Relaxed structures: BaCd2As2

In BaCd2As2, every Cd atom was replaced by Mg or Pb. Each began in the structure of BaCd2As2, and the atoms and the lattice relaxed within its symmetry.

BaCd2As2 (P-3m1), relaxed in r2SCAN+rVV10 (VASP):
{"group": "P-3m1", "cell": {"a": 4.528, "c": 7.694}, "sites": [["As", "2d", "1/3", "2/3", 0.2628], ["Ba", "1a", 0, 0, 0], ["Cd", "2d", "1/3", "2/3", 0.6294]]}

BaPb2As2 (P-3m1), relaxed in PBE (VASP):
{"group": "P-3m1", "cell": {"a": 5.229, "c": 7.137}, "sites": [["As", "2d", "1/3", "2/3", 0.2451], ["Ba", "1a", 0, 0, 0], ["Pb", "2d", "1/3", "2/3", 0.6535]]}

BaPb2As2 (P-3m1), held on the lattice of BaCd2As2, relaxed in PBEsol (Quantum ESPRESSO):
{"group": "P-3m1", "cell": {"a": 4.507, "c": 7.618}, "sites": [["As", "2d", "1/3", "2/3", 0.2084], ["Ba", "1a", 0, 0, 0], ["Pb", "2d", "1/3", "2/3", 0.6359]]}

BaPb2As2 (P-3m1), held on the lattice of BaCd2As2, relaxed in PBE (VASP):
{"group": "P-3m1", "cell": {"a": 4.59, "c": 7.754}, "sites": [["As", "2d", "1/3", "2/3", 0.21], ["Ba", "1a", 0, 0, 0], ["Pb", "2d", "1/3", "2/3", 0.6361]]}
